Relaxed structures: TiNbGe2

Hydrostatic pressure was applied to TiNbGe2. The atoms and the lattice relaxed at each pressure.

TiNbGe2 (Cmmm), unstable to distortion according to a learned potential, relaxed in r2SCAN (VASP):
{"group": "Cmmm", "cell": {"a": 3.648, "b": 4.744, "c": 7.583}, "sites": [["Ge", "4l", 0, 0.5, 0.2567], ["Nb", "2a", 0, 0, 0], ["Ti", "2d", 0, 0, 0.5]]}

TiNbGe2 (Cmmm), at 2.5 GPa, relaxed in r2SCAN (VASP):
{"group": "Cmmm", "cell": {"a": 3.631, "b": 4.699, "c": 7.556}, "sites": [["Ge", "4l", 0, 0.5, 0.257], ["Nb", "2a", 0, 0, 0], ["Ti", "2d", 0, 0, 0.5]]}

TiNbGe2 (Cmmm), at 2.5 GPa, relaxed in PBE (VASP):
{"group": "Cmmm", "cell": {"a": 3.634, "b": 4.715, "c": 7.628}, "sites": [["Ge", "4l", 0, 0.5, 0.257], ["Nb", "2a", 0, 0, 0], ["Ti", "2d", 0, 0, 0.5]]}

TiNbGe2 (Cmmm), at 5 GPa, relaxed in r2SCAN (VASP):
{"group": "Cmmm", "cell": {"a": 3.615, "b": 4.658, "c": 7.53}, "sites": [["Ge", "4l", 0, 0.5, 0.2573], ["Nb", "2a", 0, 0, 0], ["Ti", "2d", 0, 0, 0.5]]}

TiNbGe2 (Cmmm), at 5 GPa, relaxed in PBE (VASP):
{"group": "Cmmm", "cell": {"a": 3.618, "b": 4.672, "c": 7.598}, "sites": [["Ge", "4l", 0, 0.5, 0.2573], ["Nb", "2a", 0, 0, 0], ["Ti", "2d", 0, 0, 0.5]]}

TiNbGe2 (Cmmm), at 7.5 GPa, relaxed in r2SCAN (VASP):
{"group": "Cmmm", "cell": {"a": 3.601, "b": 4.621, "c": 7.506}, "sites": [["Ge", "4l", 0, 0.5, 0.2576], ["Nb", "2a", 0, 0, 0], ["Ti", "2d", 0, 0, 0.5]]}

TiNbGe2 (Cmmm), at 7.5 GPa, relaxed in PBE (VASP):
{"group": "Cmmm", "cell": {"a": 3.603, "b": 4.632, "c": 7.57}, "sites": [["Ge", "4l", 0, 0.5, 0.2576], ["Nb", "2a", 0, 0, 0], ["Ti", "2d", 0, 0, 0.5]]}

TiNbGe2 (Cmmm), at 10 GPa, relaxed in r2SCAN (VASP):
{"group": "Cmmm", "cell": {"a": 3.586, "b": 4.587, "c": 7.483}, "sites": [["Ge", "4l", 0, 0.5, 0.2578], ["Nb", "2a", 0, 0, 0], ["Ti", "2d", 0, 0, 0.5]]}

TiNbGe2 (Cmmm), at 10 GPa, relaxed in PBE (VASP):
{"group": "Cmmm", "cell": {"a": 3.589, "b": 4.597, "c": 7.544}, "sites": [["Ge", "4l", 0, 0.5, 0.2579], ["Nb", "2a", 0, 0, 0], ["Ti", "2d", 0, 0, 0.5]]}
